Relaxed structures: HfPdGe

In HfPdGe, one Ge atom in 9 (next to 6 Hf and 3 Pd) was replaced by Ga, Sb or Bi. All runs used one cell of 27 atoms, in which the atoms and the lattice relaxed.

HfPdGe (P31m), relaxed in r2SCAN:
{"group": "P31m", "cell": {"a": 6.76, "c": 3.832}, "sites": [["Ge", "1a", 0, 0, 0.9997], ["Ge", "2b", "1/3", "2/3", 0.5004], ["Hf", "3c", 0, 0.4116, 0.0003], ["Pd", "3c", 0, 0.7404, 0.4996]]}

HfPdGe (P31m), relaxed in PBEsol:
{"group": "P31m", "cell": {"a": 6.706, "c": 3.817}, "sites": [["Ge", "1a", 0, 0, 0.9997], ["Ge", "2b", "1/3", "2/3", 0.5003], ["Hf", "3c", 0, 0.4129, 0.0003], ["Pd", "3c", 0, 0.7426, 0.4996]]}

HfPdGe (P31m), relaxed in HSE06:
{"group": "P31m", "cell": {"a": 6.782, "c": 3.815}, "sites": [["Ge", "1a", 0, 0, 0.0002], ["Ge", "2b", "1/3", "2/3", 0.4997], ["Hf", "3c", 0, 0.4111, 0.9998], ["Pd", "3c", 0, 0.7392, 0.5003]]}

Ga substituting for Ge (next to 6 Hf and 3 Pd) in HfPdGe (P31m), 1 in 9, relaxed in r2SCAN:
{"group": "R3", "cell": {"a": 11.714, "c": 11.491}, "sites": [["Ga", "3a", 0, 0, 0.1662], ["Ge", "3a", 0, 0, 0.4997], ["Ge", "3a", 0, 0, 0.834], ["Ge", "9b", 0.0002, 0.6662, 0], ["Ge", "9b", 0.0009, 0.3342, 0.1666], ["Hf", "9b", 0.1949, 0.0578, 0.3323], ["Hf", "9b", 0.1953, 0.0583, 0.6669], ["Hf", "9b", 0.1956, 0.0583, 0.0007], ["Pd", "9b", 0.0855, 0.839, 0.5003], ["Pd", "9b", 0.0858, 0.839, 0.1663], ["Pd", "9b", 0.0863, 0.5798, 0.5003]]}

Ga substituting for Ge (next to 6 Hf and 3 Pd) in HfPdGe (P31m), 1 in 9, relaxed in PBEsol:
{"group": "R3", "cell": {"a": 11.627, "c": 11.446}, "sites": [["Ga", "3a", 0, 0, 0.4994], ["Ge", "3a", 0, 0, 0.1676], ["Ge", "3a", 0, 0, 0.8329], ["Ge", "9b", 0.0001, 0.3325, 0.8333], ["Ge", "9b", 0.0001, 0.6673, 0.6667], ["Hf", "9b", 0.1948, 0.0571, 0.6657], ["Hf", "9b", 0.195, 0.058, 0.0003], ["Hf", "9b", 0.1955, 0.471, 0.0006], ["Pd", "9b", 0.0848, 0.8377, 0.8337], ["Pd", "9b", 0.0855, 0.8376, 0.4998], ["Pd", "9b", 0.0856, 0.5805, 0.8334]]}

Ga substituting for Ge (next to 6 Hf and 3 Pd) in HfPdGe (P31m), 1 in 9, relaxed in HSE06:
{"group": "R3", "cell": {"a": 11.75, "c": 11.458}, "sites": [["Ga", "3a", 0, 0, 0.4996], ["Ge", "3a", 0, 0, 0.1671], ["Ge", "3a", 0, 0, 0.8331], ["Ge", "9b", 0, 0.3325, 0.8333], ["Ge", "9b", 0.0001, 0.6662, 0.3334], ["Hf", "9b", 0.1949, 0.0578, 0.6658], ["Hf", "9b", 0.1953, 0.0583, 0.0002], ["Hf", "9b", 0.1955, 0.0581, 0.3339], ["Pd", "9b", 0.0859, 0.8398, 0.8336], ["Pd", "9b", 0.0866, 0.5801, 0.1664], ["Pd", "9b", 0.0867, 0.5795, 0.8337]]}

Sb substituting for Ge (next to 6 Hf and 3 Pd) in HfPdGe (P31m), 1 in 9, relaxed in r2SCAN:
{"group": "R3", "cell": {"a": 11.73, "c": 11.644}, "sites": [["Ge", "3a", 0, 0, 0.1666], ["Ge", "3a", 0, 0, 0.8328], ["Ge", "9b", 0.0002, 0.6677, 0.0001], ["Ge", "9b", 0.0031, 0.3339, 0.1666], ["Hf", "9b", 0.1913, 0.4645, 0.3391], ["Hf", "9b", 0.1926, 0.4654, 0.9944], ["Hf", "9b", 0.1949, 0.0573, 0.9998], ["Pd", "9b", 0.0776, 0.5755, 0.1678], ["Pd", "9b", 0.0851, 0.8388, 0.1661], ["Pd", "9b", 0.0859, 0.5782, 0.4994], ["Sb", "3a", 0, 0, 0.5005]]}

Sb substituting for Ge (next to 6 Hf and 3 Pd) in HfPdGe (P31m), 1 in 9, relaxed in PBEsol:
{"group": "R3", "cell": {"a": 11.648, "c": 11.569}, "sites": [["Ge", "3a", 0, 0, 0.1664], ["Ge", "3a", 0, 0, 0.8333], ["Ge", "9b", 0.001, 0.667, 0.6668], ["Ge", "9b", 0.0031, 0.3341, 0.1665], ["Hf", "9b", 0.1914, 0.4656, 0.3388], ["Hf", "9b", 0.1925, 0.4659, 0.9943], ["Hf", "9b", 0.1951, 0.0571, 0.0001], ["Pd", "9b", 0.0776, 0.5766, 0.1673], ["Pd", "9b", 0.0845, 0.8375, 0.1663], ["Pd", "9b", 0.0855, 0.5789, 0.4998], ["Sb", "3a", 0, 0, 0.5001]]}

Sb substituting for Ge (next to 6 Hf and 3 Pd) in HfPdGe (P31m), 1 in 9, relaxed in HSE06:
{"group": "R3", "cell": {"a": 11.743, "c": 11.632}, "sites": [["Ge", "3a", 0, 0, 0.4994], ["Ge", "3a", 0, 0, 0.8333], ["Ge", "9b", 0.0001, 0.6676, 0.6668], ["Ge", "9b", 0.003, 0.3339, 0.8333], ["Hf", "9b", 0.1914, 0.4649, 0.0056], ["Hf", "9b", 0.1926, 0.4658, 0.6612], ["Hf", "9b", 0.1948, 0.0571, 0.6665], ["Pd", "9b", 0.0787, 0.5758, 0.8344], ["Pd", "9b", 0.0856, 0.8393, 0.8328], ["Pd", "9b", 0.0862, 0.5781, 0.1663], ["Sb", "3a", 0, 0, 0.1671]]}

Bi substituting for Ge (next to 6 Hf and 3 Pd) in HfPdGe (P31m), 1 in 9, relaxed in r2SCAN:
{"group": "R3", "cell": {"a": 11.77, "c": 11.67}, "sites": [["Bi", "3a", 0, 0, 0.1672], ["Ge", "3a", 0, 0, 0.4987], ["Ge", "3a", 0, 0, 0.8337], ["Ge", "9b", 0.0006, 0.6656, 0.3336], ["Ge", "9b", 0.004, 0.3335, 0.8331], ["Hf", "9b", 0.1896, 0.4621, 0.0072], ["Hf", "9b", 0.1912, 0.4634, 0.6595], ["Hf", "9b", 0.1944, 0.0571, 0.6663], ["Pd", "9b", 0.0711, 0.5717, 0.8358], ["Pd", "9b", 0.0847, 0.8386, 0.8323], ["Pd", "9b", 0.086, 0.577, 0.1656]]}

Bi substituting for Ge (next to 6 Hf and 3 Pd) in HfPdGe (P31m), 1 in 9, relaxed in PBEsol:
{"group": "R3", "cell": {"a": 11.687, "c": 11.59}, "sites": [["Bi", "3a", 0, 0, 0.5005], ["Ge", "3a", 0, 0, 0.1669], ["Ge", "3a", 0, 0, 0.8323], ["Ge", "9b", 0.0006, 0.6683, 0.0002], ["Ge", "9b", 0.0039, 0.3336, 0.1664], ["Hf", "9b", 0.1896, 0.463, 0.3402], ["Hf", "9b", 0.1912, 0.464, 0.9931], ["Hf", "9b", 0.1943, 0.0567, 0.9998], ["Pd", "9b", 0.0714, 0.573, 0.1684], ["Pd", "9b", 0.0841, 0.8373, 0.1661], ["Pd", "9b", 0.0856, 0.578, 0.4992]]}

Bi substituting for Ge (next to 6 Hf and 3 Pd) in HfPdGe (P31m), 1 in 9, relaxed in HSE06:
{"group": "R3", "cell": {"a": 11.78, "c": 11.656}, "sites": [["Bi", "3a", 0, 0, 0.1672], ["Ge", "3a", 0, 0, 0.4987], ["Ge", "3a", 0, 0, 0.8338], ["Ge", "9b", 0.0006, 0.6686, 0.6669], ["Ge", "9b", 0.0039, 0.3337, 0.8332], ["Hf", "9b", 0.1898, 0.4624, 0.007], ["Hf", "9b", 0.1915, 0.4637, 0.6597], ["Hf", "9b", 0.1941, 0.0566, 0.6665], ["Pd", "9b", 0.0723, 0.5723, 0.8353], ["Pd", "9b", 0.0851, 0.839, 0.8327], ["Pd", "9b", 0.0862, 0.577, 0.1655]]}
